Crystal record: MgZrTiO5 (Amm2)

The starting structure is that of MgTi2O5 (Cmcm), with 1/2 of the Ti replaced by Zr in one ordered arrangement.

How was it computed?
We optimised the atoms and lattice with plane-wave r2SCAN in VASP, keeping the symmetry. For comparison we relaxed it with PBEsol (VASP) and the machine-learned potential SevenNet-0.

Computing times, on virtual CPUs of a shared Intel Xeon server
Method | k-points | One run
r2SCAN (VASP) | 3×7×7 | 3.5 min on 4 CPUs
PBEsol (VASP) | 3×7×7 | 3.6 min on 2 CPUs
LAK (VASP) | 3×7×7 | 6.3 min on 4 CPUs
PBE0 (VASP) | 2×4×4 | 14 min on 16 CPUs
SevenNet-0 | n/a | under 1 s on 1 CPU
One run is the wall time to compute the 16-atom cell from scratch, at fixed geometry with those k-points, plus any analysis of its bands, orbitals and charges, which differs between methods.

Where are the atoms?
The crystal is orthorhombic, Amm2 (No. 38), with a = 10.226 Å, b = 3.871 Å, c = 10.057 Å. Its sites are O 4c (0.3076, 0, 0.3043), 4c (0.1763, 0, 0.6864), 4c (0.3558, 0, 0.0558), 4c (0.1288, 0, 0.9611), 2b (1/2, 0, 0.7733), 2a (0, 0, 0.2238); Mg 2b (1/2, 0, 0.1870), 2a (0, 0, 0.8049); Ti 4c (0.1767, 0, 0.1342); Zr 4c (0.3127, 0, 0.8637). Mg has 6 O at 1.98 to 2.29 Å; Zr has 6 O at 1.98 to 2.26 Å; Ti has 6 O at 1.81 to 2.17 Å.

What does the calculation predict?
Method | Formation energy (eV/atom) | Bulk modulus (GPa) | Shear modulus (GPa)
r2SCAN | −3.419 | n/a | n/a
PBEsol | −3.201 | 159 | 65
SevenNet-0 | −3.091 | 145 | 55

What is known of its stability?
At 0 K, PBEsol finds no imaginary vibration at the zone centre.